Relaxed structures: Ga3AlAsP2Sb

The P and As atoms of Ga3AlAsP2Sb were arranged in different patterns on the sites that they share. All patterns used one cell of 16 atoms with 6 of these sites, and the atoms and the lattice relaxed.

Ga3AlAsP2Sb (Pm), relaxed in PBEsol:
{"group": "Pm", "cell": {"a": 5.648, "b": 4.005, "c": 8.028, "beta": 90.07}, "sites": [["Al", "1b", 0.4828, 0.5, 0.0065], ["As", "1b", 0.7485, 0.5, 0.7605], ["Ga", "1a", 0.9834, 0, 0.2315], ["Ga", "1a", 0.9996, 0, 0.7697], ["Ga", "1b", 0.5367, 0.5, 0.4919], ["P", "1a", 0.249, 0, 0.0048], ["P", "1b", 0.7498, 0.5, 0.2378], ["Sb", "1a", 0.2503, 0, 0.4973]]}
